Computed properties of K2HfBr6 (C2/m)

This crystal was built from Tl2ZrBr6 (C2/m) by replacing Zr by Hf, then replacing Tl by K.

How was it computed?
r2SCAN: meta-GGA DFT (our DFT code), gave the structure
HSE06: hybrid DFT (VASP), at the r2SCAN geometry
PBEsol: plane-wave DFT (our DFT code), relaxed for itself

Computing times, on virtual CPUs of a shared Intel Xeon server
Method | k-points | One run
r2SCAN (our DFT code) | 5×5×4 | 3 min on 1 CPU
PBEsol (our DFT code) | 5×5×4 | 1.7 min on 1 CPU
r2SCAN (our DFT code, second run) | 5×5×4 | 2.2 min on 1 CPU
DD-RSH-CAM+SOC (our DFT code) | 3×3×3 | 8.7 min on 4 CPUs
HSE06 (VASP) | 2×2×2 | not given
One run is the wall time to compute the 9-atom cell from scratch, at fixed geometry with those k-points, plus any analysis of its bands, orbitals and charges, which differs between methods. One run of DD-RSH-CAM+SOC (our DFT code) leaves out the run for its permittivity. Semilocal runs correct the energies, forces and stresses of HSE06 (VASP) for a coarse k-mesh, and a single run's time leaves them out.

The formation energy's elemental references include the Br2 molecule. The HSE06 k-mesh is coarse, which can put its gap about 0.05 eV off.

Where are the atoms?
data_K2HfBr6
_symmetry_space_group_name_H-M 'C2/m'
_symmetry_Int_Tables_number 12
_cell_length_a 12.947
_cell_length_b 7.499
_cell_length_c 7.652
_cell_angle_alpha 90
_cell_angle_beta 125.67
_cell_angle_gamma 90
loop_
_atom_site_label
_atom_site_fract_x
_atom_site_fract_y
_atom_site_fract_z
Br1 0.2422 0 0.3154
Br2 0.4605 0.2546 0.1979
Hf1 0 0 0
K1 0.7524 0 0.2451

What does the calculation predict?
Property | r2SCAN | HSE06 | PBEsol
Band gap (eV) | 3.69 | 4.42 | 3.19
Formation energy (eV/atom) | −1.954 | n/a | −1.748
Volume per atom (Å³) | 33.53 | n/a | 32.32
Mean static permittivity | 8.2 | n/a | 9.3
Mean electronic permittivity | 3.13 | n/a | 3.48
Highest TO phonon at Γ (cm⁻¹) | 203 | n/a | 200

In r2SCAN the gap is direct; the valence edge is mainly Br p; the conduction edge is mainly Hf d. The hybrid DD-RSH-CAM+SOC in our DFT code disagrees on the band gap, giving 5.96 eV.

What is known of its stability?
At 0 K, r2SCAN finds a vibration that is very soft or unstable.